Relaxed structures from a DFT study of interstitial N in InSb (F-43m)

They can include metastable forms and reference structures, such as a clean host or a free molecule. Learned potentials proposed many of the starting structures, and made any amorphous part.

A periodic cell (In27NSb27, net moment 1 μB), relaxed in HSE06:
55
Lattice="9.7811 0 -9.7811 0 9.7811 -9.7811 9.7811 9.7811 0" pbc="T T T"
In 16.337 16.299 -19.451
Sb 18.136 18.085 -18.085
Sb 14.537 14.531 -18.049
Sb 11.081 11.104 -17.207
In 6.655 9.776 -16.383
In 13.059 16.248 -16.365
In 9.777 6.611 -16.329
In 16.232 13.057 -16.337
In 13.106 9.626 -15.962
Sb 17.883 14.726 -14.762
Sb 14.74 17.906 -14.812
Sb 8.146 11.401 -14.608
Sb 14.726 11.434 -14.564
Sb 11.443 14.714 -14.62
Sb 11.391 8.018 -14.471
In 19.508 13.118 -13.129
In 16.293 16.322 -13.066
In 9.782 9.778 -12.96
In 16.34 9.759 -12.966
In 6.529 13.025 -13
In 13.035 13.043 -12.982
In 13.082 6.447 -12.896
Sb 11.503 17.872 -11.554
Sb 4.882 11.357 -11.486
Sb 11.307 4.897 -11.389
Sb 8.089 8.17 -11.38
Sb 17.924 11.511 -11.435
Sb 8.139 14.676 -11.376
Sb 14.675 14.71 -11.399
Sb 14.706 8.139 -11.331
Sb 11.415 11.418 -11.35
In 6.498 3.289 -9.753
In 3.247 6.535 -9.758
In 9.745 6.579 -9.751
In 6.465 9.813 -9.748
In 13.066 9.791 -9.736
In 9.778 13.062 -9.743
N 1.983 11.164 -9.315
Sb 8.076 4.976 -8.136
Sb 4.811 8.207 -8.108
Sb 11.409 8.166 -8.127
Sb 8.127 11.422 -8.137
Sb 14.696 11.425 -8.111
Sb 11.412 14.694 -8.119
In 3.271 3.284 -6.494
In 6.439 6.582 -6.489
In 9.771 9.803 -6.509
In 9.614 3.463 -6.361
Sb 8.141 8.162 -4.882
Sb 11.406 11.432 -4.891
Sb 4.898 4.889 -4.836
In 13.115 9.73 -3.403
In 9.742 6.508 -3.256
In 0.341 0.249 -0.349
In 3.059 3.056 -0.187

A periodic cell (In27NSb27, charge -1), relaxed in HSE06:
55
Lattice="9.7811 0 -9.7811 0 9.7811 -9.7811 9.7811 9.7811 0" pbc="T T T"
Sb 14.797 14.768 -17.97
Sb 17.959 18.011 -17.914
Sb 11.035 11.573 -17.713
In 13.075 10.063 -16.425
In 9.824 6.58 -16.3
In 16.249 19.538 -16.254
In 9.438 12.974 -15.904
Sb 11.381 8.416 -14.818
Sb 14.737 11.523 -14.674
Sb 11.39 14.659 -14.709
Sb 17.98 14.762 -14.646
Sb 14.694 17.836 -14.619
Sb 7.928 11.278 -14.368
In 16.361 9.864 -13.056
In 13.05 13.101 -13.031
In 9.807 16.291 -13.048
In 6.691 6.661 -12.878
In 9.711 9.657 -12.867
Sb 11.559 5.049 -11.77
Sb 14.738 8.192 -11.465
Sb 11.425 11.406 -11.429
Sb 17.99 11.489 -11.431
Sb 8.16 14.671 -11.418
Sb 14.71 14.721 -11.407
Sb 11.407 17.954 -11.409
Sb 4.873 11.303 -11.333
Sb 8.499 7.864 -11.06
In 6.695 9.668 -9.862
In 9.796 0.052 -9.783
In 3.284 6.553 -9.774
In 12.988 9.674 -9.821
In 9.799 13.027 -9.786
In 16.236 12.982 -9.784
In 6.622 16.387 -9.791
In 10.427 5.282 -9.226
N 11.546 3.473 -8.858
Sb 11.292 7.938 -8.323
Sb 4.879 8.266 -8.185
Sb 14.608 11.323 -8.168
Sb 8.164 11.405 -8.159
Sb 11.413 14.7 -8.168
Sb 8.002 4.754 -7.997
In 13.052 6.55 -6.58
In 9.806 9.68 -6.626
In 13.038 13.038 -6.555
In 6.478 6.631 -6.524
In 6.609 13.138 -6.532
Sb 11.416 11.341 -4.979
Sb 4.869 4.938 -4.94
Sb 8.176 8.17 -4.885
In 3.302 6.812 -3.518
In 0.079 3.274 -3.35
In 13.05 9.76 -3.3
In 6.346 3.31 -3.136
In 3.481 3.573 -0.301

A periodic cell (In27NSb27, charge -3), relaxed in HSE06:
55
Lattice="9.7811 0 -9.7811 0 9.7811 -9.7811 9.7811 9.7811 0" pbc="T T T"
Sb 14.678 14.673 -18.113
Sb 11.41 11.415 -17.93
Sb 17.923 17.925 -17.922
In 15.944 13.413 -15.939
In 13.412 15.963 -15.945
Sb 14.667 11.255 -14.664
Sb 11.235 14.687 -14.671
N 14.675 14.686 -14.673
Sb 18.116 14.677 -14.677
Sb 14.673 18.144 -14.676
Sb 11.391 8.177 -14.637
Sb 8.197 11.383 -14.627
In 13.402 13.428 -13.396
In 15.942 15.963 -13.406
In 6.534 13.032 -13.028
In 9.772 9.75 -12.852
Sb 7.975 7.972 -11.591
Sb 11.533 11.517 -11.538
Sb 11.385 4.934 -11.383
Sb 14.638 8.178 -11.385
Sb 4.934 11.381 -11.367
Sb 17.932 11.417 -11.413
Sb 8.194 14.625 -11.368
Sb 11.421 17.927 -11.423
Sb 14.673 14.683 -11.227
In 9.778 6.726 -9.785
In 6.711 9.749 -9.793
In 12.852 9.754 -9.776
In 9.777 12.828 -9.779
In 9.781 19.549 -9.782
In 6.537 3.25 -9.717
In 3.242 6.534 -9.708
Sb 8.18 4.935 -8.178
Sb 4.924 8.18 -8.173
Sb 14.627 11.379 -8.2
Sb 11.368 14.623 -8.199
Sb 11.576 7.981 -7.987
Sb 8.024 11.511 -8.023
In 9.789 9.75 -6.706
In 6.54 0.096 -6.538
In 9.723 3.253 -6.531
In 0.078 6.531 -6.54
In 6.518 6.516 -6.519
In 3.25 9.733 -6.531
In 13.028 13.029 -6.538
Sb 4.889 4.866 -4.894
Sb 8.17 8.18 -4.924
Sb 11.365 11.38 -4.938
In 3.267 6.516 -3.262
In 3.245 0.093 -3.247
In 0.066 3.251 -3.246
In 9.707 6.534 -3.243
In 6.532 9.731 -3.245
In 3.245 3.248 -0.06
In 6.54 6.53 -0.07

A periodic cell (In27NSb27, charge -2, net moment 1 μB), relaxed in HSE06:
55
Lattice="9.7811 0 -9.7811 0 9.7811 -9.7811 9.7811 9.7811 0" pbc="T T T"
Sb 14.679 14.668 -18.059
Sb 11.411 11.407 -17.932
Sb 17.923 17.942 -17.924
In 15.972 13.294 -15.963
In 13.409 15.983 -15.937
Sb 14.672 11.184 -14.673
N 14.682 14.635 -14.663
Sb 11.286 14.666 -14.664
Sb 18.067 14.669 -14.678
Sb 14.673 18.142 -14.672
Sb 11.379 8.16 -14.631
Sb 8.194 11.402 -14.632
In 13.384 13.294 -13.374
In 15.95 15.99 -13.395
In 6.526 13.04 -13.036
In 9.777 9.774 -12.874
Sb 7.998 8.017 -11.568
Sb 11.523 11.539 -11.526
Sb 11.38 4.944 -11.375
Sb 14.63 8.161 -11.377
Sb 4.929 11.402 -11.369
Sb 17.929 11.409 -11.416
Sb 8.175 14.648 -11.387
Sb 11.419 17.942 -11.423
Sb 14.666 14.671 -11.277
In 9.78 6.739 -9.782
In 6.689 9.773 -9.788
In 12.871 9.775 -9.778
In 9.778 12.898 -9.785
In 6.546 3.253 -9.731
In 3.235 6.537 -9.735
Sb 8.186 4.944 -8.184
Sb 4.931 8.161 -8.185
Sb 14.631 11.399 -8.198
Sb 11.382 14.644 -8.181
Sb 11.557 8.027 -8.003
Sb 8.037 11.538 -8.04
In 9.781 9.775 -6.69
In 3.226 9.69 -6.555
In 6.54 0.101 -6.541
In 9.736 3.254 -6.544
In 0.048 6.537 -6.546
In 6.518 6.508 -6.519
In 13.032 13.036 -6.531
Sb 4.887 4.873 -4.895
Sb 8.184 8.16 -4.933
Sb 11.365 11.399 -4.933
In 3.264 6.508 -3.262
In 3.241 0.101 -3.243
In 0.053 3.253 -3.234
In 9.737 6.536 -3.239
In 6.555 9.688 -3.227
In 3.237 3.253 -0.044
In 6.543 6.537 -0.044
In 9.779 9.777 -0.003

A periodic cell (In27NSb27, charge +1), relaxed in DD-RSH-CAM:
55
Lattice="9.7811 0 -9.7811 0 9.7811 -9.7811 9.7811 9.7811 0" pbc="T T T"
In 16.498 16.537 -19.439
N 10.056 9.358 -18.449
Sb 14.638 14.643 -18.114
Sb 11.102 11.032 -17.774
Sb 18.209 18.211 -17.624
In 16.231 13.074 -16.392
In 9.859 6.498 -16.164
In 13.042 9.692 -16.206
Sb 11.43 14.57 -14.818
Sb 14.758 17.879 -14.843
Sb 14.622 11.461 -14.725
Sb 17.854 14.679 -14.728
Sb 11.458 8.11 -14.507
Sb 8.089 11.499 -14.438
In 6.511 6.538 -13.049
In 9.786 9.78 -12.976
In 13.021 13.057 -13.04
In 13.106 6.476 -12.896
In 6.457 13.165 -12.849
Sb 11.643 17.766 -11.791
Sb 17.786 11.557 -11.593
Sb 11.355 4.844 -11.389
Sb 8.13 8.14 -11.399
Sb 14.734 8.188 -11.359
Sb 4.835 11.362 -11.392
Sb 11.413 11.445 -11.387
Sb 14.646 14.703 -11.425
Sb 8.2 14.797 -11.35
In 6.479 3.323 -9.752
In 9.763 6.519 -9.773
In 3.249 6.563 -9.762
In 6.518 9.776 -9.769
In 13.047 9.804 -9.783
In 9.782 13.073 -9.771
Sb 11.414 8.157 -8.182
Sb 8.135 11.439 -8.172
Sb 14.645 11.462 -8.15
Sb 11.395 14.727 -8.15
Sb 8.141 4.896 -8.132
Sb 4.884 8.159 -8.135
In 13.056 6.464 -6.638
In 9.78 9.795 -6.576
In 9.633 3.171 -6.486
In 3.251 3.327 -6.527
In 6.495 6.509 -6.511
In 6.535 0.215 -6.44
Sb 11.405 11.431 -4.952
Sb 8.149 8.167 -4.947
Sb 4.884 4.9 -4.847
In 13.191 9.816 -3.495
In 9.771 6.417 -3.45
In 6.449 9.771 -3.371
In 9.772 13.103 -3.377
In 9.865 9.766 -0.918
In 3.035 3.038 -0.007

A periodic cell (In27NSb27, net moment 1 μB), relaxed in DD-RSH-CAM:
55
Lattice="9.7811 0 -9.7811 0 9.7811 -9.7811 9.7811 9.7811 0" pbc="T T T"
In 16.343 16.302 -19.428
Sb 14.522 14.522 -18.062
Sb 18.163 18.111 -18.105
Sb 11.058 11.081 -17.23
In 6.677 9.786 -16.392
In 13.058 16.242 -16.365
In 9.782 6.627 -16.335
In 16.224 13.058 -16.343
In 13.094 9.634 -15.949
Sb 17.875 14.74 -14.78
Sb 14.758 17.902 -14.836
Sb 8.164 11.407 -14.611
Sb 14.732 11.437 -14.558
Sb 11.448 14.708 -14.616
Sb 11.398 8.001 -14.453
In 19.495 13.13 -13.137
In 16.291 16.323 -13.064
In 9.787 9.774 -12.961
In 16.347 9.755 -12.962
In 6.53 13.017 -12.995
In 13.037 13.041 -12.976
In 13.095 6.428 -12.875
Sb 11.511 17.856 -11.575
Sb 4.868 11.353 -11.482
Sb 11.295 4.891 -11.377
Sb 8.083 8.176 -11.381
Sb 17.922 11.52 -11.431
Sb 8.131 14.676 -11.368
Sb 14.674 14.712 -11.394
Sb 14.714 8.136 -11.322
Sb 11.416 11.415 -11.348
In 3.244 6.536 -9.754
In 6.493 3.289 -9.745
In 9.742 6.591 -9.749
In 6.463 9.819 -9.744
In 13.07 9.791 -9.735
In 9.781 13.063 -9.745
N 1.997 11.129 -9.314
Sb 8.066 4.991 -8.139
Sb 4.794 8.225 -8.109
Sb 11.412 8.17 -8.122
Sb 8.13 11.426 -8.136
Sb 14.692 11.426 -8.101
Sb 11.412 14.692 -8.114
In 3.265 3.284 -6.483
In 6.423 6.594 -6.494
In 9.774 9.808 -6.506
In 9.624 3.47 -6.385
Sb 8.139 8.162 -4.889
Sb 11.403 11.433 -4.875
Sb 4.904 4.885 -4.834
In 13.127 9.718 -3.419
In 9.728 6.499 -3.262
In 0.355 0.247 -0.37
In 3.036 3.041 -0.169

A periodic cell (In27NSb27, charge -1), relaxed in DD-RSH-CAM:
55
Lattice="9.7811 0 -9.7811 0 9.7811 -9.7811 9.7811 9.7811 0" pbc="T T T"
Sb 14.8 14.769 -17.969
Sb 17.965 18.021 -17.912
Sb 11.043 11.601 -17.723
In 13.07 10.075 -16.434
In 9.823 6.579 -16.301
In 16.243 19.54 -16.255
In 9.432 12.97 -15.895
Sb 11.376 8.429 -14.829
Sb 14.733 11.524 -14.674
Sb 11.391 14.66 -14.709
Sb 17.975 14.762 -14.647
Sb 14.698 17.832 -14.613
Sb 7.922 11.264 -14.352
In 16.359 9.869 -13.06
In 13.048 13.098 -13.027
In 9.811 16.295 -13.044
In 6.704 6.666 -12.869
In 9.706 9.635 -12.852
Sb 11.553 5.06 -11.783
Sb 14.74 8.195 -11.465
Sb 11.42 11.403 -11.43
Sb 17.991 11.49 -11.43
Sb 8.162 14.672 -11.419
Sb 14.711 14.724 -11.411
Sb 11.408 17.96 -11.404
Sb 4.873 11.295 -11.323
Sb 8.53 7.826 -11.027
In 6.705 9.65 -9.872
In 9.804 0.064 -9.777
In 3.283 6.553 -9.775
In 12.981 9.669 -9.821
In 9.797 13.027 -9.783
In 16.234 12.984 -9.787
In 6.625 16.392 -9.792
In 10.436 5.267 -9.223
N 11.56 3.483 -8.859
Sb 11.281 7.929 -8.333
Sb 4.872 8.274 -8.19
Sb 14.603 11.324 -8.172
Sb 8.16 11.398 -8.163
Sb 11.412 14.701 -8.168
Sb 7.998 4.757 -7.996
In 13.052 6.548 -6.579
In 9.804 9.671 -6.632
In 13.037 13.039 -6.555
In 6.475 6.64 -6.53
In 6.609 13.131 -6.535
Sb 11.413 11.337 -4.986
Sb 4.872 4.938 -4.944
Sb 8.176 8.17 -4.881
In 3.307 6.823 -3.53
In 9.857 13.052 -3.355
In 13.05 9.762 -3.302
In 6.341 3.31 -3.13
In 3.47 3.573 -0.299

A periodic cell (In27NSb27, charge -3), relaxed in DD-RSH-CAM:
55
Lattice="9.7811 0 -9.7811 0 9.7811 -9.7811 9.7811 9.7811 0" pbc="T T T"
Sb 14.675 14.676 -18.119
Sb 11.41 11.415 -17.931
Sb 17.924 17.927 -17.922
In 15.933 13.43 -15.929
In 13.42 15.955 -15.932
Sb 14.67 11.25 -14.668
Sb 11.228 14.686 -14.671
N 14.674 14.689 -14.671
Sb 18.123 14.678 -14.674
Sb 14.673 18.152 -14.674
Sb 11.391 8.18 -14.633
Sb 8.201 11.38 -14.621
In 13.414 13.437 -13.407
In 15.932 15.953 -13.414
In 6.535 13.031 -13.027
In 9.774 9.747 -12.84
Sb 7.964 7.96 -11.601
Sb 11.547 11.529 -11.552
Sb 11.384 4.939 -11.381
Sb 14.635 8.18 -11.386
Sb 4.941 11.378 -11.362
Sb 17.933 11.417 -11.413
Sb 8.197 14.621 -11.365
Sb 11.42 17.928 -11.423
Sb 14.674 14.682 -11.219
In 9.778 6.737 -9.786
In 6.723 9.747 -9.79
In 12.84 9.75 -9.778
In 9.778 12.816 -9.782
In 9.781 19.55 -9.782
In 6.54 3.246 -9.713
In 3.239 6.537 -9.705
Sb 8.182 4.94 -8.18
Sb 4.928 8.182 -8.174
Sb 14.62 11.375 -8.205
Sb 11.364 14.619 -8.202
Sb 11.587 7.969 -7.976
Sb 8.012 11.526 -8.012
In 9.785 9.747 -6.72
In 6.543 0.099 -6.542
In 9.72 3.249 -6.535
In 0.08 6.535 -6.542
In 6.516 6.515 -6.517
In 3.247 9.731 -6.534
In 13.026 13.028 -6.539
Sb 4.888 4.863 -4.894
Sb 8.171 8.181 -4.927
Sb 11.36 11.375 -4.944
In 3.268 6.514 -3.263
In 3.241 0.097 -3.243
In 0.07 3.246 -3.243
In 9.705 6.537 -3.239
In 6.535 9.73 -3.243
In 3.243 3.245 -0.063
In 6.543 6.534 -0.072

A periodic cell (In27NSb27, charge -2, net moment 1 μB), relaxed in DD-RSH-CAM:
55
Lattice="9.7811 0 -9.7811 0 9.7811 -9.7811 9.7811 9.7811 0" pbc="T T T"
Sb 14.679 14.668 -18.049
Sb 11.409 11.408 -17.934
Sb 17.919 17.944 -17.92
In 15.967 13.274 -15.962
In 13.409 16.019 -15.939
Sb 14.672 11.16 -14.673
Sb 11.3 14.668 -14.664
N 14.68 14.685 -14.664
Sb 18.052 14.67 -14.679
Sb 14.673 18.184 -14.671
Sb 11.373 8.149 -14.633
Sb 8.208 11.409 -14.629
In 13.387 13.274 -13.374
In 15.947 16.024 -13.394
In 6.529 13.04 -13.033
In 9.778 9.766 -12.871
Sb 7.985 8.006 -11.579
Sb 11.531 11.535 -11.534
Sb 11.376 4.947 -11.373
Sb 14.632 8.151 -11.373
Sb 4.932 11.408 -11.356
Sb 17.93 11.411 -11.414
Sb 8.182 14.641 -11.381
Sb 11.425 17.944 -11.425
Sb 14.666 14.671 -11.288
In 9.78 6.745 -9.782
In 6.691 9.766 -9.787
In 12.87 9.767 -9.78
In 9.778 12.874 -9.785
In 9.779 19.553 -9.784
In 6.55 3.261 -9.735
In 3.229 6.53 -9.74
Sb 8.19 4.947 -8.186
Sb 4.93 8.152 -8.19
Sb 14.629 11.403 -8.211
Sb 11.374 14.637 -8.188
Sb 11.57 8.013 -7.99
Sb 8.029 11.534 -8.032
In 9.78 9.766 -6.692
In 0.041 6.529 -6.552
In 3.214 9.679 -6.567
In 6.551 0.126 -6.549
In 9.743 3.262 -6.547
In 6.516 6.503 -6.517
In 13.028 13.035 -6.535
Sb 4.886 4.864 -4.896
Sb 8.189 8.148 -4.93
Sb 11.352 11.404 -4.936
In 3.266 6.503 -3.264
In 3.232 0.126 -3.234
In 0.046 3.261 -3.233
In 9.746 6.529 -3.231
In 6.567 9.677 -3.216
In 3.234 3.261 -0.04
In 6.55 6.53 -0.038

A periodic cell (In27NSb27, net moment 1 μB), relaxed in HSE06:
55
Lattice="9.7811 0 -9.7811 0 9.7811 -9.7811 9.7811 9.7811 0" pbc="T T T"
In 13.028 12.999 -19.442
Sb 11.196 11.167 -18.101
Sb 14.824 14.808 -18.041
Sb 18.192 18.198 -17.157
In 9.754 12.893 -16.375
In 13.098 16.284 -16.369
In 12.945 9.781 -16.345
In 16.296 13.113 -16.333
In 9.939 6.42 -15.948
Sb 14.602 11.456 -14.78
Sb 11.427 14.581 -14.836
Sb 8.13 11.425 -14.584
Sb 14.631 17.896 -14.621
Sb 11.553 8.166 -14.477
Sb 17.908 14.607 -14.546
In 16.214 9.834 -13.134
In 13.025 13.06 -13.071
In 9.808 3.236 -12.957
In 6.518 6.53 -12.974
In 3.277 9.803 -13.034
In 9.785 9.779 -12.984
In 6.498 13.047 -12.983
In 13.148 6.485 -12.894
Sb 11.469 17.81 -11.563
Sb 17.819 11.436 -11.456
Sb 8.187 14.671 -11.486
Sb 8.155 8.151 -11.358
Sb 14.693 8.253 -11.362
Sb 4.873 11.415 -11.358
Sb 11.399 11.468 -11.391
Sb 14.629 14.67 -11.396
Sb 11.441 4.868 -11.335
In 12.988 9.812 -9.759
In 9.752 13.084 -9.764
In 6.487 3.294 -9.75
In 3.244 6.533 -9.746
In 9.783 6.506 -9.745
In 6.515 9.785 -9.746
N 8.454 17.695 -9.316
Sb 8.147 4.877 -8.12
Sb 4.877 8.152 -8.126
Sb 11.398 8.16 -8.124
Sb 8.145 11.434 -8.134
Sb 14.582 11.485 -8.14
Sb 11.343 14.737 -8.114
In 3.188 3.327 -6.493
In 6.513 6.519 -6.5
In 9.765 9.798 -6.5
In 6.3 0.168 -6.357
Sb 4.89 4.886 -4.859
Sb 8.136 8.162 -4.881
Sb 11.4 11.418 -4.863
In 9.819 6.425 -3.41
In 9.573 9.5 -0.402
In 6.799 6.758 -0.141

A periodic cell (In27NSb27, atomic moments summing to 0.5 μB), relaxed in r2SCAN+rVV10:
55
Lattice="9.7811 0 -9.7811 0 9.7811 -9.7811 9.7811 9.7811 0" pbc="T T T"
In 16.335 16.296 -19.434
Sb 14.515 14.515 -18.059
Sb 18.153 18.099 -18.098
Sb 11.071 11.09 -17.227
In 6.675 9.795 -16.386
In 13.059 16.24 -16.36
In 9.787 6.623 -16.33
In 16.224 13.06 -16.342
In 13.095 9.635 -15.947
Sb 17.874 14.739 -14.779
Sb 14.76 17.903 -14.838
Sb 8.152 11.418 -14.598
Sb 14.736 11.436 -14.559
Sb 11.444 14.708 -14.613
Sb 11.406 7.995 -14.448
In 19.495 13.131 -13.133
In 16.29 16.325 -13.065
In 9.785 9.773 -12.966
In 16.348 9.753 -12.96
In 6.526 13.024 -12.988
In 13.038 13.041 -12.978
In 13.097 6.425 -12.873
Sb 11.515 17.856 -11.574
Sb 4.877 11.349 -11.488
Sb 11.293 4.893 -11.379
Sb 8.081 8.177 -11.383
Sb 11.414 11.411 -11.354
Sb 17.92 11.52 -11.428
Sb 8.132 14.676 -11.366
Sb 14.673 14.713 -11.394
Sb 14.711 8.136 -11.325
In 3.245 6.539 -9.752
In 9.74 6.597 -9.751
In 6.491 3.293 -9.744
In 6.465 9.82 -9.743
In 13.066 9.791 -9.738
In 9.781 13.06 -9.747
N 1.996 11.136 -9.329
Sb 8.071 4.989 -8.14
Sb 4.795 8.229 -8.109
Sb 11.414 8.167 -8.121
Sb 8.129 11.426 -8.135
Sb 14.691 11.424 -8.104
Sb 11.409 14.692 -8.118
In 3.263 3.284 -6.484
In 6.426 6.593 -6.496
In 9.775 9.809 -6.507
In 9.624 3.467 -6.38
Sb 8.141 8.161 -4.888
Sb 11.401 11.431 -4.873
Sb 4.905 4.883 -4.834
In 13.13 9.72 -3.42
In 9.73 6.505 -3.255
In 0.35 0.238 -0.373
In 3.05 3.043 -0.191

A periodic cell (In27NSb27, net moment 1 μB), relaxed in DD-RSH-CAM:
55
Lattice="9.7811 0 -9.7811 0 9.7811 -9.7811 9.7811 9.7811 0" pbc="T T T"
In 13.026 12.991 -19.427
Sb 11.179 11.144 -18.114
Sb 14.828 14.813 -18.049
Sb 18.221 18.23 -17.174
In 9.749 12.874 -16.381
In 13.098 16.279 -16.374
In 12.936 9.78 -16.347
In 16.293 13.118 -16.335
In 9.931 6.439 -15.933
Sb 14.595 11.457 -14.787
Sb 11.422 14.571 -14.85
Sb 8.125 11.413 -14.587
Sb 14.637 17.891 -14.631
Sb 11.568 8.166 -14.461
Sb 17.906 14.605 -14.542
In 16.206 9.84 -13.137
In 13.022 13.063 -13.075
In 9.811 3.236 -12.95
In 6.516 6.53 -12.972
In 9.785 9.776 -12.982
In 6.5 13.041 -12.982
In 13.162 6.481 -12.875
Sb 11.483 17.803 -11.582
Sb 17.814 11.435 -11.453
Sb 8.185 14.675 -11.49
Sb 8.155 8.148 -11.354
Sb 11.393 11.473 -11.392
Sb 14.625 14.669 -11.396
Sb 11.447 4.864 -11.323
Sb 14.702 8.262 -11.345
Sb 4.874 11.417 -11.35
In 12.979 9.818 -9.756
In 9.749 13.091 -9.764
In 6.483 3.296 -9.746
In 3.243 6.534 -9.744
In 9.783 6.502 -9.74
In 6.516 9.783 -9.741
N 8.489 17.673 -9.313
Sb 8.148 4.872 -8.115
Sb 4.876 8.151 -8.121
Sb 11.395 8.16 -8.12
Sb 8.144 11.438 -8.132
Sb 14.568 11.498 -8.14
Sb 11.327 14.755 -8.112
In 3.174 3.345 -6.494
In 6.511 6.518 -6.496
In 9.761 9.799 -6.498
In 6.296 0.165 -6.38
Sb 4.89 4.883 -4.855
Sb 8.133 8.163 -4.878
Sb 11.399 11.421 -4.864
In 9.822 6.418 -3.421
In 3.289 0.029 -3.262
In 9.571 9.479 -0.431
In 6.816 6.769 -0.128

A periodic cell (In27NSb27, atomic moments summing to 0.5 μB), relaxed in r2SCAN+rVV10:
55
Lattice="9.7811 0 -9.7811 0 9.7811 -9.7811 9.7811 9.7811 0" pbc="T T T"
In 13.031 12.993 -19.414
Sb 11.203 11.177 -18.081
Sb 14.867 14.813 -18.067
Sb 18.175 18.166 -17.158
In 9.722 12.879 -16.379
In 13.111 16.258 -16.393
In 12.935 9.765 -16.345
In 16.293 13.111 -16.323
In 9.925 6.402 -15.921
Sb 11.418 14.573 -14.863
Sb 14.59 11.453 -14.785
Sb 14.651 17.883 -14.657
Sb 8.103 11.411 -14.59
Sb 11.557 8.153 -14.463
Sb 17.906 14.585 -14.518
In 3.297 9.772 -13.056
In 16.213 9.851 -13.132
In 13.016 13.067 -13.085
In 6.514 6.533 -12.971
In 9.775 9.778 -12.994
In 6.462 13.022 -12.978
In 9.829 3.24 -12.923
In 13.173 6.508 -12.853
Sb 11.458 17.809 -11.598
Sb 8.191 14.645 -11.506
Sb 8.153 8.151 -11.355
Sb 11.394 11.464 -11.409
Sb 17.816 11.453 -11.444
Sb 14.604 14.688 -11.402
Sb 11.46 4.878 -11.307
Sb 14.73 8.271 -11.324
Sb 4.852 11.393 -11.348
In 6.472 3.319 -9.762
In 3.21 6.55 -9.75
In 12.981 9.825 -9.754
In 9.752 13.075 -9.77
In 9.786 6.516 -9.734
In 6.518 9.784 -9.737
N 8.565 17.673 -9.345
Sb 8.139 4.879 -8.122
Sb 4.867 8.147 -8.13
Sb 11.404 8.165 -8.112
Sb 8.146 11.434 -8.127
Sb 14.559 11.528 -8.147
Sb 11.318 14.749 -8.117
In 3.165 3.356 -6.477
In 6.503 6.517 -6.498
In 9.771 9.808 -6.487
In 6.286 0.18 -6.408
Sb 8.124 8.168 -4.885
Sb 4.883 4.898 -4.843
Sb 11.412 11.42 -4.845
In 9.807 6.41 -3.437
In 9.594 9.52 -0.411
In 6.869 6.758 -0.145
